Relaxed structures: PdCuZn2

In PdCuZn2, every Zn atom was replaced by Mg, Al or Ga. Each began in the structure of PdCuZn2, and the atoms and the lattice relaxed within its symmetry.

PdCuZn2 (P4/mmm), relaxed in r2SCAN (our DFT code):
{"group": "P4/mmm", "cell": {"a": 3.923, "c": 3.455}, "sites": [["Cu", "1c", 0.5, 0.5, 0], ["Pd", "1a", 0, 0, 0], ["Zn", "2e", 0, 0.5, 0.5]]}

PdCuZn2 (P4/mmm), relaxed in PBEsol (our DFT code):
{"group": "P4/mmm", "cell": {"a": 3.892, "c": 3.46}, "sites": [["Cu", "1c", 0.5, 0.5, 0], ["Pd", "1a", 0, 0, 0], ["Zn", "2e", 0, 0.5, 0.5]]}

PdCuZn2 (P4/mmm), relaxed in AM05 (VASP):
{"group": "P4/mmm", "cell": {"a": 3.897, "c": 3.454}, "sites": [["Cu", "1c", 0.5, 0.5, 0], ["Pd", "1a", 0, 0, 0], ["Zn", "2e", 0, 0.5, 0.5]]}

PdCuZn2 (P4/mmm), relaxed in rMS-RPBEl (VASP):
{"group": "P4/mmm", "cell": {"a": 3.883, "c": 3.547}, "sites": [["Cu", "1c", 0.5, 0.5, 0], ["Pd", "1a", 0, 0, 0], ["Zn", "2e", 0, 0.5, 0.5]]}

PdCuZn2 (P4/mmm), relaxed in HSE06 (our DFT code):
{"group": "P4/mmm", "cell": {"a": 3.903, "c": 3.598}, "sites": [["Cu", "1c", 0.5, 0.5, 0], ["Pd", "1a", 0, 0, 0], ["Zn", "2e", 0, 0.5, 0.5]]}

PdCuZn2 (P4/mmm), relaxed in rev-vdW-DF2 (CP2K):
{"group": "P4/mmm", "cell": {"a": 3.902, "c": 3.601}, "sites": [["Cu", "1c", 0.5, 0.5, 0], ["Pd", "1a", 0, 0, 0], ["Zn", "2e", 0, 0.5, 0.5]]}

PdCuMg2 (P4/mmm), relaxed in PBEsol (our DFT code):
{"group": "P4/mmm", "cell": {"a": 4.454, "c": 3.094}, "sites": [["Cu", "1c", 0.5, 0.5, 0], ["Mg", "2e", 0, 0.5, 0.5], ["Pd", "1a", 0, 0, 0]]}

PdCuMg2 (P4/mmm), relaxed in rMS-RPBEl (VASP):
{"group": "P4/mmm", "cell": {"a": 4.5, "c": 3.132}, "sites": [["Cu", "1c", 0.5, 0.5, 0], ["Mg", "2e", 0, 0.5, 0.5], ["Pd", "1a", 0, 0, 0]]}

PdCuMg2 (P4/mmm), relaxed in HSE06 (our DFT code):
{"group": "P4/mmm", "cell": {"a": 4.464, "c": 3.181}, "sites": [["Cu", "1c", 0.5, 0.5, 0], ["Mg", "2e", 0, 0.5, 0.5], ["Pd", "1a", 0, 0, 0]]}

PdCuMg2 (P4/mmm), relaxed in rev-vdW-DF2 (CP2K):
{"group": "P4/mmm", "cell": {"a": 4.522, "c": 3.14}, "sites": [["Cu", "1c", 0.5, 0.5, 0], ["Mg", "2e", 0, 0.5, 0.5], ["Pd", "1a", 0, 0, 0]]}

PdCuAl2 (P4/mmm), relaxed in PBEsol (our DFT code):
{"group": "P4/mmm", "cell": {"a": 4.197, "c": 3.07}, "sites": [["Al", "2e", 0, 0.5, 0.5], ["Cu", "1c", 0.5, 0.5, 0], ["Pd", "1a", 0, 0, 0]]}

PdCuAl2 (P4/mmm), relaxed in rMS-RPBEl (VASP):
{"group": "P4/mmm", "cell": {"a": 4.223, "c": 3.087}, "sites": [["Al", "2e", 0, 0.5, 0.5], ["Cu", "1c", 0.5, 0.5, 0], ["Pd", "1a", 0, 0, 0]]}

PdCuAl2 (P4/mmm), relaxed in HSE06 (our DFT code):
{"group": "P4/mmm", "cell": {"a": 4.255, "c": 3.033}, "sites": [["Al", "2e", 0, 0.5, 0.5], ["Cu", "1c", 0.5, 0.5, 0], ["Pd", "1a", 0, 0, 0]]}

PdCuAl2 (P4/mmm), relaxed in rev-vdW-DF2 (CP2K):
{"group": "P4/mmm", "cell": {"a": 4.234, "c": 3.112}, "sites": [["Al", "2e", 0, 0.5, 0.5], ["Cu", "1c", 0.5, 0.5, 0], ["Pd", "1a", 0, 0, 0]]}

PdCuGa2 (P4/mmm), relaxed in AM05 (VASP):
{"group": "P4/mmm", "cell": {"a": 4.066, "c": 3.332}, "sites": [["Cu", "1c", 0.5, 0.5, 0], ["Ga", "2e", 0, 0.5, 0.5], ["Pd", "1a", 0, 0, 0]]}

PdCuGa2 (P4/mmm), relaxed in rMS-RPBEl (VASP) (doubtful: it relaxed to a cell whose proportions differ from the given one's by over 8%):
{"group": "P4/mmm", "cell": {"a": 4.207, "c": 3.167}, "sites": [["Cu", "1c", 0.5, 0.5, 0], ["Ga", "2e", 0, 0.5, 0.5], ["Pd", "1a", 0, 0, 0]]}

PdCuGa2 (P4/mmm), relaxed in HSE06 (our DFT code):
{"group": "P4/mmm", "cell": {"a": 4.153, "c": 3.291}, "sites": [["Cu", "1c", 0.5, 0.5, 0], ["Ga", "2e", 0, 0.5, 0.5], ["Pd", "1a", 0, 0, 0]]}

PdCuAl2 (P4/mmm), held on the lattice of PdCuZn2, relaxed in r2SCAN (our DFT code):
{"group": "P4/mmm", "cell": {"a": 3.923, "c": 3.455}, "sites": [["Al", "2e", 0, 0.5, 0.5], ["Cu", "1c", 0.5, 0.5, 0], ["Pd", "1a", 0, 0, 0]]}

PdCuAl2 (P4/mmm), held on the lattice of PdCuZn2, relaxed in PBEsol (our DFT code):
{"group": "P4/mmm", "cell": {"a": 3.892, "c": 3.46}, "sites": [["Al", "2e", 0, 0.5, 0.5], ["Cu", "1c", 0.5, 0.5, 0], ["Pd", "1a", 0, 0, 0]]}

PdCuAl2 (P4/mmm), held on the lattice of PdCuZn2, relaxed in rMS-RPBEl (VASP):
{"group": "P4/mmm", "cell": {"a": 3.882, "c": 3.547}, "sites": [["Al", "2e", 0, 0.5, 0.5], ["Cu", "1c", 0.5, 0.5, 0], ["Pd", "1a", 0, 0, 0]]}

PdCuAl2 (P4/mmm), held on the lattice of PdCuZn2, relaxed in HSE06 (our DFT code):
{"group": "P4/mmm", "cell": {"a": 3.903, "c": 3.597}, "sites": [["Al", "2e", 0, 0.5, 0.5], ["Cu", "1c", 0.5, 0.5, 0], ["Pd", "1a", 0, 0, 0]]}

PdCuAl2 (P4/mmm), held on the lattice of PdCuZn2, relaxed in rev-vdW-DF2 (CP2K):
{"group": "P4/mmm", "cell": {"a": 3.902, "c": 3.601}, "sites": [["Al", "2e", 0, 0.5, 0.5], ["Cu", "1c", 0.5, 0.5, 0], ["Pd", "1a", 0, 0, 0]]}
